Relaxed structures: RhPt2Ge4

Films of RhPt2Ge4 with (010) faces were cut to different thicknesses. Each has the bulk's composition, and bare surfaces. Indices refer to the conventional cell of the ordered crystal (C2/m). The in-plane lattice was held at the bulk's, and all atoms relaxed.

RhPt2Ge4 (C2/m), relaxed in PBEsol (GPAW):
{"group": "C2/m", "cell": {"a": 12.255, "b": 3.356, "c": 6.267, "beta": 116.11}, "sites": [["Ge", "4i", 0.0854, 0, 0.4405], ["Ge", "4i", 0.141, 0.5, 0.9639], ["Pt", "4i", 0.2415, 0.5, 0.6918], ["Rh", "2a", 0, 0, 0]]}

The (010) surface of RhPt2Ge4 (C2/m), 5.0 Å film, relaxed in r2SCAN (VASP):
21
Lattice="11.0172 -0.0137 0 -0.5 6.2406 0 0 0 16.3599" pbc="T T F"
Ge 6.402 0.965 6.54
Rh 5.259 3.113 6.505
Ge 4.115 5.262 6.54
Ge 1.467 1.233 6.55
Pt 8.117 2.771 6.629
Pt 2.4 3.456 6.629
Ge 9.05 4.994 6.55
Rh 0 0 8.18
Pt 8.123 0.186 8.18
Ge 3.84 2.117 8.18
Ge 9.917 2.202 8.18
Ge 0.6 4.025 8.18
Ge 6.677 4.11 8.18
Pt 2.394 6.041 8.18
Pt 8.117 2.771 9.731
Pt 2.4 3.456 9.731
Ge 6.402 0.965 9.82
Ge 1.467 1.233 9.81
Ge 9.05 4.994 9.81
Ge 4.115 5.262 9.82
Rh 5.259 3.113 9.855

The (010) surface of RhPt2Ge4 (C2/m), 5.0 Å film, relaxed in PBEsol (GPAW):
21
Lattice="11.0386 -0.0024 0 -0.4945 6.2479 0 0 0 16.3599" pbc="T T F"
Rh 5.272 3.123 6.543
Ge 6.396 0.981 6.59
Ge 1.464 1.26 6.583
Ge 9.08 4.986 6.583
Ge 4.148 5.264 6.59
Pt 8.124 2.773 6.653
Pt 2.42 3.472 6.653
Rh 0 0 8.18
Pt 8.166 0.219 8.18
Ge 3.846 2.086 8.18
Ge 9.946 2.21 8.18
Ge 0.598 4.035 8.18
Ge 6.698 4.159 8.18
Pt 2.378 6.027 8.18
Pt 8.124 2.773 9.707
Pt 2.42 3.472 9.707
Ge 6.396 0.981 9.77
Ge 1.464 1.26 9.777
Rh 5.272 3.123 9.817
Ge 9.08 4.986 9.777
Ge 4.148 5.264 9.77

The (010) surface of RhPt2Ge4 (C2/m), 6.7 Å film, relaxed in r2SCAN (VASP):
28
Lattice="11.0172 -0.0137 0 -0.5 6.2406 0 0 0 18.0399" pbc="T T F"
Ge 6.371 0.969 6.472
Ge 1.466 1.319 6.542
Rh 5.259 3.113 6.473
Ge 9.051 4.908 6.542
Ge 4.146 5.258 6.472
Pt 8.062 2.769 6.78
Pt 2.455 3.458 6.78
Rh 0 0 7.971
Pt 8.11 0.212 8.058
Pt 2.407 6.015 8.058
Ge 3.926 2.05 8.171
Ge 9.91 2.209 8.217
Ge 0.607 4.018 8.217
Ge 6.591 4.177 8.171
Ge 6.366 0.891 9.823
Ge 4.151 5.336 9.823
Ge 1.332 1.064 9.869
Ge 9.185 5.163 9.869
Pt 8.166 2.888 9.982
Pt 2.351 3.339 9.982
Rh 5.259 3.113 10.069
Pt 8.214 0.331 11.26
Pt 2.303 5.896 11.26
Ge 3.793 1.794 11.498
Ge 6.724 4.432 11.498
Rh 0 0 11.567
Ge 9.905 2.131 11.568
Ge 0.613 4.096 11.568

The (010) surface of RhPt2Ge4 (C2/m), 6.7 Å film, relaxed in PBEsol (GPAW):
28
Lattice="11.0386 -0.0024 0 -0.4945 6.2479 0 0 0 18.0399" pbc="T T F"
Ge 6.374 0.981 6.52
Rh 5.272 3.123 6.525
Ge 4.17 5.265 6.52
Ge 1.496 1.331 6.604
Ge 9.048 4.915 6.604
Pt 8.058 2.774 6.85
Pt 2.486 3.472 6.85
Rh 0 0 7.974
Pt 8.136 0.244 8.105
Pt 2.408 6.001 8.105
Ge 3.958 2.01 8.195
Ge 9.952 2.208 8.227
Ge 0.592 4.037 8.227
Ge 6.586 4.236 8.195
Ge 6.358 0.912 9.813
Ge 1.314 1.113 9.845
Ge 9.23 5.133 9.845
Ge 4.186 5.333 9.813
Pt 8.174 2.876 9.935
Pt 2.37 3.37 9.935
Rh 5.272 3.123 10.066
Pt 8.252 0.347 11.19
Pt 2.292 5.899 11.19
Ge 3.776 1.792 11.436
Ge 6.768 4.453 11.436
Rh 0 0 11.515
Ge 9.937 2.14 11.52
Ge 0.607 4.106 11.52

The (010) surface of RhPt2Ge4 (C2/m), 8.4 Å film, relaxed in r2SCAN (VASP):
35
Lattice="11.0172 -0.0137 0 -0.5 6.2406 0 0 0 19.7199" pbc="T T F"
Ge 6.368 0.97 6.44
Ge 4.149 5.257 6.44
Ge 1.456 1.299 6.546
Rh 5.259 3.113 6.462
Ge 9.061 4.928 6.546
Pt 8.088 2.765 6.707
Pt 2.429 3.462 6.707
Rh 0 0 7.994
Pt 8.118 0.23 8.055
Ge 3.881 2.028 8.101
Ge 6.636 4.199 8.101
Pt 2.399 5.997 8.055
Ge 9.914 2.214 8.217
Ge 0.603 4.013 8.217
Ge 6.43 0.881 9.86
Ge 1.473 1.017 9.86
Pt 8.124 2.828 9.86
Rh 5.259 3.113 9.86
Pt 2.393 3.399 9.86
Ge 9.044 5.21 9.86
Ge 4.087 5.346 9.86
Ge 9.914 2.214 11.503
Ge 0.603 4.013 11.503
Ge 3.881 2.028 11.619
Ge 6.636 4.199 11.619
Rh 0 0 11.726
Pt 8.118 0.23 11.665
Pt 2.399 5.997 11.665
Pt 8.088 2.765 13.013
Pt 2.429 3.462 13.013
Ge 1.456 1.299 13.174
Ge 9.061 4.928 13.174
Ge 6.368 0.97 13.28
Rh 5.259 3.113 13.258
Ge 4.149 5.257 13.28

The (010) surface of RhPt2Ge4 (C2/m), 8.4 Å film, relaxed in PBEsol (GPAW):
35
Lattice="11.0386 -0.0024 0 -0.4945 6.2479 0 0 0 19.7199" pbc="T T F"
Ge 6.38 0.99 6.49
Ge 4.164 5.255 6.49
Ge 1.472 1.306 6.637
Rh 5.272 3.123 6.576
Ge 9.072 4.939 6.637
Pt 8.087 2.779 6.81
Pt 2.457 3.467 6.81
Rh 0 0 8.05
Pt 8.146 0.273 8.111
Pt 2.398 5.972 8.111
Ge 3.897 1.975 8.153
Ge 6.647 4.271 8.153
Ge 9.959 2.217 8.257
Ge 0.585 4.029 8.257
Ge 6.417 0.902 9.86
Ge 1.478 1.062 9.86
Pt 8.131 2.821 9.86
Rh 5.272 3.123 9.86
Pt 2.413 3.425 9.86
Ge 9.066 5.184 9.86
Ge 4.127 5.344 9.86
Ge 9.959 2.217 11.462
Ge 0.585 4.029 11.462
Pt 8.146 0.273 11.609
Ge 3.897 1.975 11.567
Ge 6.647 4.271 11.567
Pt 2.398 5.972 11.609
Rh 0 0 11.669
Pt 8.087 2.779 12.91
Pt 2.457 3.467 12.91
Ge 1.472 1.306 13.083
Rh 5.272 3.123 13.143
Ge 9.072 4.939 13.083
Ge 6.38 0.99 13.23
Ge 4.164 5.255 13.23
